Relaxed structures: TiRu2Ni3Al4

In TiRu2Ni3Al4, every Ti atom was replaced by Nb, Ta or W. Each began in the structure of TiRu2Ni3Al4, and the atoms and the lattice relaxed within its symmetry.

TiRu2Ni3Al4 (P4mm), relaxed in PBEsol (VASP):
{"group": "P4mm", "cell": {"a": 2.988, "c": 14.16}, "sites": [["Al", "1b", 0.5, 0.5, 0.0984], ["Al", "1b", 0.5, 0.5, 0.2942], ["Al", "1b", 0.5, 0.5, 0.4943], ["Al", "1b", 0.5, 0.5, 0.9053], ["Ni", "1a", 0, 0, 0.0026], ["Ni", "1a", 0, 0, 0.1917], ["Ni", "1a", 0, 0, 0.8107], ["Ru", "1a", 0, 0, 0.3929], ["Ru", "1a", 0, 0, 0.606], ["Ti", "1b", 0.5, 0.5, 0.704]]}

NbRu2Ni3Al4 (P4mm), relaxed in PBEsol (VASP):
{"group": "P4mm", "cell": {"a": 2.967, "c": 14.632}, "sites": [["Al", "1b", 0.5, 0.5, 0.1005], ["Al", "1b", 0.5, 0.5, 0.2913], ["Al", "1b", 0.5, 0.5, 0.4875], ["Al", "1b", 0.5, 0.5, 0.9113], ["Nb", "1b", 0.5, 0.5, 0.703], ["Ni", "1a", 0, 0, 0.009], ["Ni", "1a", 0, 0, 0.1926], ["Ni", "1a", 0, 0, 0.8219], ["Ru", "1a", 0, 0, 0.3878], ["Ru", "1a", 0, 0, 0.5951]]}

TaRu2Ni3Al4 (P4mm), relaxed in PBEsol (VASP):
{"group": "P4mm", "cell": {"a": 2.975, "c": 14.584}, "sites": [["Al", "1b", 0.5, 0.5, 0.1005], ["Al", "1b", 0.5, 0.5, 0.2918], ["Al", "1b", 0.5, 0.5, 0.4876], ["Al", "1b", 0.5, 0.5, 0.9108], ["Ni", "1a", 0, 0, 0.0087], ["Ni", "1a", 0, 0, 0.1928], ["Ni", "1a", 0, 0, 0.8195], ["Ru", "1a", 0, 0, 0.3883], ["Ru", "1a", 0, 0, 0.5962], ["Ta", "1b", 0.5, 0.5, 0.7039]]}

WRu2Ni3Al4 (P4mm), relaxed in PBEsol (VASP):
{"group": "P4mm", "cell": {"a": 2.922, "c": 14.791}, "sites": [["Al", "1b", 0.5, 0.5, 0.0999], ["Al", "1b", 0.5, 0.5, 0.2907], ["Al", "1b", 0.5, 0.5, 0.4887], ["Al", "1b", 0.5, 0.5, 0.9102], ["Ni", "1a", 0, 0, 0.0081], ["Ni", "1a", 0, 0, 0.193], ["Ni", "1a", 0, 0, 0.8191], ["Ru", "1a", 0, 0, 0.3885], ["Ru", "1a", 0, 0, 0.5961], ["W", "1b", 0.5, 0.5, 0.7056]]}
